Relaxed structures: VNiGa

Films of VNiGa with (11-20) faces were cut to different thicknesses. Each has the bulk's composition, and bare surfaces. The in-plane lattice was held at the bulk's, and all atoms relaxed.

The (11-20) surface of VNiGa (P63/mmc), 4.1 Å film, relaxed in r2SCAN:
12
Lattice="5.1016 0 0 0 7.1361 0 0 0 15.0548" pbc="T T F"
Ga 1.275 1.387 6.179
Ga 3.826 5.749 6.179
Ni 3.826 1.376 6.421
Ni 1.275 5.76 6.421
V 0 3.568 6.996
V 2.551 3.568 6.996
V 0 0 8.058
V 2.551 0 8.058
Ni 1.275 2.192 8.634
Ni 3.826 4.944 8.634
Ga 3.826 2.181 8.875
Ga 1.275 4.955 8.875

The (11-20) surface of VNiGa (P63/mmc), 4.1 Å film, relaxed in PBEsol:
12
Lattice="5.0627 0 0 0 7.1179 0 0 0 15.0548" pbc="T T F"
Ga 1.266 1.363 6.178
Ga 3.797 5.755 6.178
Ni 3.797 1.367 6.436
Ni 1.266 5.751 6.436
V 0 3.559 6.971
V 2.531 3.559 6.971
V 0 0 8.083
V 2.531 0 8.083
Ni 1.266 2.192 8.618
Ni 3.797 4.926 8.618
Ga 3.797 2.196 8.877
Ga 1.266 4.922 8.877

The (11-20) surface of VNiGa (P63/mmc), 6.2 Å film, relaxed in r2SCAN:
18
Lattice="5.1016 0 0 0 7.1361 0 0 0 17.1095" pbc="T T F"
Ga 1.275 1.234 6.279
Ga 3.826 5.902 6.279
Ni 3.826 1.187 6.526
Ni 1.275 5.949 6.526
V 0 3.568 6.648
V 2.551 3.568 6.648
V 0 0 8.555
V 2.551 0 8.555
Ni 1.275 2.339 8.555
Ga 3.826 2.339 8.555
Ga 1.275 4.797 8.555
Ni 3.826 4.797 8.555
V 0 3.568 10.462
V 2.551 3.568 10.462
Ni 3.826 1.187 10.584
Ni 1.275 5.949 10.584
Ga 1.275 1.234 10.83
Ga 3.826 5.902 10.83

The (11-20) surface of VNiGa (P63/mmc), 6.2 Å film, relaxed in PBEsol:
18
Lattice="5.0627 0 0 0 7.1179 0 0 0 17.1095" pbc="T T F"
Ga 1.266 1.224 6.281
Ga 3.797 5.894 6.281
Ni 3.797 1.197 6.524
Ni 1.266 5.921 6.524
V 0 3.559 6.653
V 2.531 3.559 6.653
V 0 0 8.555
V 2.531 0 8.555
Ni 1.266 2.334 8.555
Ga 3.797 2.329 8.555
Ga 1.266 4.789 8.555
Ni 3.797 4.784 8.555
V 0 3.559 10.457
V 2.531 3.559 10.457
Ni 3.797 1.197 10.586
Ni 1.266 5.921 10.586
Ga 1.266 1.224 10.829
Ga 3.797 5.894 10.829

The (11-20) surface of VNiGa (P63/mmc), 8.2 Å film, relaxed in r2SCAN:
24
Lattice="5.1016 0 0 0 7.1361 0 0 0 19.1643" pbc="T T F"
Ga 1.275 1.245 6.265
Ga 3.826 5.891 6.265
Ni 3.826 1.224 6.533
Ni 1.275 5.912 6.533
V 0 3.568 6.631
V 2.551 3.568 6.631
V 0 0 8.432
V 2.551 0 8.432
Ni 1.275 2.365 8.543
Ni 3.826 4.771 8.543
Ga 3.826 2.387 8.613
Ga 1.275 4.749 8.613
Ga 1.275 1.181 10.552
Ni 3.826 1.203 10.621
Ni 1.275 5.933 10.621
Ga 3.826 5.955 10.552
V 0 3.568 10.732
V 2.551 3.568 10.732
V 0 0 12.533
V 2.551 0 12.533
Ni 1.275 2.344 12.632
Ni 3.826 4.792 12.632
Ga 3.826 2.323 12.9
Ga 1.275 4.813 12.9

The (11-20) surface of VNiGa (P63/mmc), 8.2 Å film, relaxed in PBEsol:
24
Lattice="5.0627 0 0 0 7.1179 0 0 0 19.1643" pbc="T T F"
Ga 1.266 1.23 6.27
Ga 3.797 5.888 6.27
Ni 3.797 1.238 6.538
Ni 1.266 5.88 6.538
V 0 3.559 6.635
V 2.531 3.559 6.635
V 0 0 8.441
V 2.531 0 8.441
Ni 1.266 2.361 8.538
Ni 3.797 4.757 8.538
Ga 3.797 2.378 8.618
Ga 1.266 4.74 8.618
Ga 1.266 1.181 10.547
Ga 3.797 5.937 10.547
Ni 3.797 1.198 10.627
Ni 1.266 5.92 10.627
V 0 3.559 10.723
V 2.531 3.559 10.723
V 0 0 12.53
V 2.531 0 12.53
Ni 1.266 2.321 12.627
Ni 3.797 4.797 12.627
Ga 3.797 2.329 12.894
Ga 1.266 4.789 12.894
